Relaxed structures: W3ReS8

A uniaxial stress strained W3ReS8 along [001]. Positive strain is tensile. Indices refer to the conventional cell of the ordered crystal (Pmm2). On the hexagonal axes of the simpler crystal in which W and Re aren't told apart, [001] is of the type <10-10>. The atoms and the rest of the lattice relaxed, so that the only stress is the imposed one.

W3ReS8 (Pmm2), -2.4% uniaxial strain along [001], relaxed in PBE+D3(BJ):
{"group": "Pmm2", "cell": {"a": 3.162, "b": 12.142, "c": 5.327}, "sites": [["Re", "1a", 0, 0, 0.6516], ["S", "2g", 0, 0.1344, 0.3301], ["S", "2g", 0, 0.3691, 0.6691], ["S", "2h", 0.5, 0.1268, 0.8319], ["S", "2h", 0.5, 0.3692, 0.1688], ["W", "1b", 0, 0.5, 0.3341], ["W", "1c", 0.5, 0, 0.181], ["W", "1d", 0.5, 0.5, 0.8335]]}

W3ReS8 (Pmm2), -1.2% uniaxial strain along [001], relaxed in PBE+D3(BJ):
{"group": "Pmm2", "cell": {"a": 3.153, "b": 12.123, "c": 5.393}, "sites": [["Re", "1a", 0, 0, 0.6504], ["S", "2g", 0, 0.1343, 0.3312], ["S", "2g", 0, 0.3693, 0.6679], ["S", "2h", 0.5, 0.1262, 0.8333], ["S", "2h", 0.5, 0.3694, 0.1676], ["W", "1b", 0, 0.5, 0.3338], ["W", "1c", 0.5, 0, 0.1825], ["W", "1d", 0.5, 0.5, 0.8334]]}

W3ReS8 (Pmm2), +1.2% uniaxial strain along [001], relaxed in PBE+D3(BJ):
{"group": "Pmm2", "cell": {"a": 3.135, "b": 12.094, "c": 5.524}, "sites": [["Re", "1a", 0, 0, 0.6483], ["S", "2g", 0, 0.1341, 0.3339], ["S", "2g", 0, 0.3699, 0.6654], ["S", "2h", 0.5, 0.1247, 0.836], ["S", "2h", 0.5, 0.37, 0.165], ["W", "1b", 0, 0.5, 0.3331], ["W", "1c", 0.5, 0, 0.1854], ["W", "1d", 0.5, 0.5, 0.8328]]}

W3ReS8 (Pmm2), +2.4% uniaxial strain along [001], relaxed in PBE+D3(BJ):
{"group": "Pmm2", "cell": {"a": 3.127, "b": 12.078, "c": 5.589}, "sites": [["Re", "1a", 0, 0, 0.6477], ["S", "2g", 0, 0.134, 0.3353], ["S", "2g", 0, 0.3702, 0.6642], ["S", "2h", 0.5, 0.124, 0.8372], ["S", "2h", 0.5, 0.3703, 0.1638], ["W", "1b", 0, 0.5, 0.3326], ["W", "1c", 0.5, 0, 0.1866], ["W", "1d", 0.5, 0.5, 0.8324]]}

W3ReS8 (Pmm2), +2.4% uniaxial strain along [001], other dimensions held, relaxed in PBE+D3(BJ):
{"group": "Pmm2", "cell": {"a": 3.144, "b": 12.11, "c": 5.589}, "sites": [["Re", "1a", 0, 0, 0.6481], ["S", "2g", 0, 0.1331, 0.3348], ["S", "2g", 0, 0.3707, 0.6646], ["S", "2h", 0.5, 0.1234, 0.8366], ["S", "2h", 0.5, 0.3708, 0.1643], ["W", "1b", 0, 0.5, 0.3328], ["W", "1c", 0.5, 0, 0.1861], ["W", "1d", 0.5, 0.5, 0.8325]]}
